Relaxed structures: InGa2AlO6

One point defect at a time was put into InGa2AlO6: O vacancy (next to 2 Ga and 1 In); O vacancy (next to 1 Al, 2 Ga and 1 In); Ga vacancy (6-fold site). The perfect cell has 30 atoms. Its lattice was held, and the atoms relaxed.

A neutral O vacancy (next to 2 Ga and 1 In) in InGa2AlO6 (Cm), 30-atom cell, relaxed in PBEsol:
29
Lattice="-1.4529 -3.0729 5.8052 -4.7076 -1.5364 -5.7755 6.1605 -4.6093 -0.0297" pbc="T T T"
O 1.152 -4.739 -4.231
Al -3.223 -3.059 -3.916
O -1.435 -3.05 -3.213
O -3.424 -4.598 -2.552
O 2.766 -6.106 -2.486
Ga -1.497 -4.611 -1.908
Ga -1.512 -1.59 -1.821
O 0.416 -7.704 -1.402
O 0.421 -4.601 -1.416
Ga 1.431 -6.148 -1.135
Ga -4.648 -4.605 -1.09
Ga 1.457 -3.066 -1.149
O -1.92 -6.147 -0.8
O -1.923 -3.123 -0.723
In 4.651 -4.633 0.599
O 1.849 -6.17 0.711
O 1.861 -3.051 0.685
O -4.238 -4.601 0.755
In -1.415 -6.212 1.155
In -1.413 -3.04 1.233
O -0.248 -4.634 1.598
O -0.288 -1.429 1.604
Al 1.535 -4.59 1.824
Al 1.462 -7.704 1.908
O 3.32 -4.586 2.442
O 3.283 -7.679 2.682
O 1.305 -6.196 3.274
Ga 3.259 -6.017 3.76
O -1.017 -4.59 4.388

A neutral O vacancy (next to 1 Al, 2 Ga and 1 In) in InGa2AlO6 (Cm), 30-atom cell, relaxed in PBEsol:
29
Lattice="-1.4529 -3.0729 5.8052 -4.7076 -1.5364 -5.7755 6.1605 -4.6093 -0.0297" pbc="T T T"
Al -3.21 -3.091 -3.944
O -1.437 -3.069 -3.184
O 2.799 -6.088 -2.61
O -3.411 -4.593 -2.554
Ga -1.529 -4.587 -1.794
Ga -1.503 -1.686 -1.742
O 0.461 -7.662 -1.484
O 0.447 -4.609 -1.489
Ga 1.49 -6.128 -1.189
Ga 1.491 -3.093 -1.152
Ga -4.69 -4.611 -1.141
O 4.342 -4.62 -0.938
O -1.967 -6.157 -0.765
O -1.914 -3.116 -0.609
O 1.877 -6.132 0.662
O -4.3 -4.605 0.709
O 1.989 -3.074 0.664
In 4.7 -4.664 1.064
In -1.435 -6.063 1.178
O -0.303 -7.685 1.484
O -0.243 -4.498 1.482
O -0.253 -1.608 1.46
In -1.765 -3.058 1.57
Al 1.434 -7.681 1.812
Al 1.509 -4.57 1.818
O 3.278 -4.594 2.54
O 1.331 -6.221 3.175
Ga 3.217 -6.08 3.887
O -0.978 -4.636 4.305

A neutral Ga vacancy (6-fold site) in InGa2AlO6 (Cm), 30-atom cell, spin-polarized, relaxed in PBEsol:
29
Lattice="-1.4529 -3.0729 5.8052 -4.7076 -1.5364 -5.7755 6.1605 -4.6093 -0.0297" pbc="T T T"
Al -3.155 -3.033 -3.786
O -1.417 -3.21 -3.213
O -3.48 -4.635 -2.713
O 2.555 -6.167 -2.644
Ga -1.456 -4.597 -1.921
O 0.499 -7.705 -1.39
O 0.443 -4.544 -1.416
Ga 1.604 -3.081 -1.158
Ga 1.463 -6.109 -1.116
Ga -4.35 -4.454 -1.006
O -1.912 -6.13 -0.812
O 3.746 -4.212 -0.678
O -2.487 -3.466 -0.706
O 1.897 -6.14 0.694
O 1.965 -3.158 0.681
O -4.194 -4.593 0.887
In 4.732 -4.691 1.019
In -1.591 -3.121 1.094
O -0.135 -1.642 1.134
In -1.468 -6.194 1.165
O -0.202 -7.748 1.474
O -0.277 -4.599 1.469
Al 1.503 -4.644 1.869
Al 1.545 -7.685 1.989
O 3.341 -4.628 2.531
O 3.283 -7.513 2.601
O 1.216 -6.1 3.116
Ga 3.28 -6.13 3.892
O -0.713 -4.495 4.583
